Relaxed structures: P2S5

In P2S5, one P atom in 8 was replaced by Si or Ge. All runs used one cell of 28 atoms, in which the atoms and the lattice relaxed.

P2S5 (C2/c), relaxed in r2SCAN+D3(BJ):
{"group": "C2/c", "cell": {"a": 12.12, "b": 6.321, "c": 9.347, "beta": 116.46}, "sites": [["P", "8f", 0.1394, 0.1228, 0.9202], ["S", "4e", 0, 0.3203, 0.75], ["S", "8f", 0.1017, 0.1632, 0.4461], ["S", "8f", 0.2024, 0.3278, 0.1205]]}

P2S5 (C2/c), relaxed in rVV10:
{"group": "C2/c", "cell": {"a": 12.177, "b": 6.275, "c": 9.357, "beta": 115.62}, "sites": [["P", "8f", 0.1388, 0.1208, 0.9198], ["S", "4e", 0, 0.3244, 0.75], ["S", "8f", 0.1008, 0.1715, 0.4458], ["S", "8f", 0.2014, 0.3277, 0.1231]]}

Si substituting for P in P2S5 (C2/c), 1 in 8, spin-polarized, relaxed in r2SCAN+D3(BJ):
28
Lattice="-0.1199 -6.3879 0.0832 -6.0135 3.0778 0.1405 1.6981 -2.9494 -16.782" pbc="T T T"
S 0.323 -3.952 -16.189
P -0.251 -2.134 -16.061
S -2.348 -1.851 -15.729
S 0.602 -7.231 -14.619
S -2.308 -5.513 -13.383
Si -4.441 -5.39 -13.007
S 0.919 -3.894 -12.704
S -1.467 -2.368 -12.326
P -2.231 -4.116 -11.849
S -4.238 -3.967 -11.375
S -1.248 -5.248 -10.347
S -4.184 -1.108 -9.203
P -0.25 -3.905 -9.012
S -0.852 -2.096 -8.921
S -3.729 -4.213 -7.697
P -4.235 -2.386 -7.5
S -0.299 -5.111 -7.269
S -3.188 -1.131 -6.141
S -0.088 -2.063 -5.184
P -2.154 -2.364 -4.733
S -2.721 -4.161 -4.464
S -5.643 -2.239 -3.597
P -0.074 -0.727 -3.54
S -2.146 -1.027 -3.095
S -5.053 1.123 -2.003
S -2.052 -4.371 -0.954
P -4.113 -4.008 -0.557
S -4.628 -2.183 -0.354

Si substituting for P in P2S5 (C2/c), 1 in 8, spin-polarized, relaxed in rVV10 (doubtful):
28
Lattice="-0.2312 -6.3837 0.0377 -5.865 2.9685 0.0843 1.397 -3.0347 -17.0064" pbc="T T T"
S 0.005 -4.192 -16.37
P -0.508 -2.326 -16.24
S -2.64 -1.98 -15.927
S 0.262 -7.42 -14.84
S -2.439 -5.529 -13.653
Si -4.605 -5.688 -13.248
S 0.899 -4.188 -12.913
S -1.948 -2.294 -12.523
P -2.512 -4.148 -12.072
S -4.548 -4.306 -11.544
S -1.455 -5.249 -10.537
S -4.173 -1.27 -9.465
P -0.421 -3.893 -9.223
S -0.964 -2.035 -9.146
S -3.767 -4.366 -7.83
P -4.265 -2.501 -7.698
S -0.499 -5.084 -7.418
S -3.2 -1.193 -6.333
S -0.098 -2.131 -5.25
P -2.211 -2.404 -4.851
S -2.782 -4.232 -4.548
S -5.644 -2.339 -3.783
P -0.121 -0.752 -3.598
S -2.241 -1.019 -3.209
S -4.999 1.001 -2.049
S -2.076 -4.465 -1.002
P -4.163 -4.078 -0.629
S -4.676 -2.217 -0.484

Ge substituting for P in P2S5 (C2/c), 1 in 8, spin-polarized, relaxed in r2SCAN+D3(BJ):
28
Lattice="-0.1279 -6.3236 -0.0026 -5.971 3.0398 0.1619 1.6301 -3.1449 -16.9951" pbc="T T T"
S 0.25 -4.3 -16.419
P -0.34 -2.483 -16.3
S -2.431 -2.218 -15.968
S 0.46 -7.517 -14.936
S -2.119 -5.197 -13.63
Ge -4.313 -5.732 -13.355
S -4.593 -1.483 -13.088
S -1.989 -2.12 -12.116
P -2.399 -4.031 -11.926
S -4.388 -4.459 -11.468
S -1.192 -5.104 -10.548
S -4.153 -1.073 -9.308
P -0.26 -3.817 -9.122
S -0.835 -2.006 -8.956
S -3.677 -4.198 -7.87
P -4.208 -2.38 -7.637
S -0.314 -5.085 -7.42
S -3.185 -1.142 -6.238
S -0.096 -2.083 -5.253
P -2.169 -2.393 -4.84
S -2.742 -4.195 -4.61
S -5.624 -2.265 -3.65
P -0.104 -0.782 -3.58
S -2.184 -1.084 -3.178
S -5.073 1.003 -2.024
S -2.08 -4.456 -1.064
P -4.136 -4.093 -0.643
S -4.641 -2.268 -0.392

Ge substituting for P in P2S5 (C2/c), 1 in 8, spin-polarized, relaxed in rVV10 (doubtful):
28
Lattice="-0.2256 -6.3744 0.0335 -5.8738 2.9692 0.0737 1.3644 -3.0427 -17.1012" pbc="T T T"
S -0.029 -4.178 -16.452
P -0.556 -2.312 -16.376
S -2.688 -1.974 -16.056
S 0.24 -7.378 -15.036
S -2.362 -5.491 -13.719
Ge -4.65 -5.754 -13.377
S 0.895 -4.365 -12.944
S -1.956 -2.271 -12.553
P -2.514 -4.137 -12.125
S -4.545 -4.314 -11.569
S -1.462 -5.234 -10.569
S -4.186 -1.256 -9.496
P -0.43 -3.884 -9.254
S -0.973 -2.025 -9.176
S -3.784 -4.356 -7.868
P -4.286 -2.492 -7.735
S -0.511 -5.077 -7.45
S -3.223 -1.186 -6.364
S -0.122 -2.13 -5.277
P -2.238 -2.4 -4.884
S -2.81 -4.228 -4.584
S -5.673 -2.329 -3.825
P -0.149 -0.751 -3.625
S -2.27 -1.017 -3.239
S -5.043 1.004 -2.077
S -2.102 -4.47 -1.072
P -4.183 -4.066 -0.679
S -4.68 -2.202 -0.538
